Relaxed structures: Ca

Hydrostatic pressure was applied to Ca. The atoms and the lattice relaxed at each pressure.

Ca (Fm-3m), at 8 GPa, relaxed in PBE (GPAW):
{"group": "Fm-3m", "cell": {"a": 5.014}, "sites": [["Ca", "4a", 0, 0, 0]]}
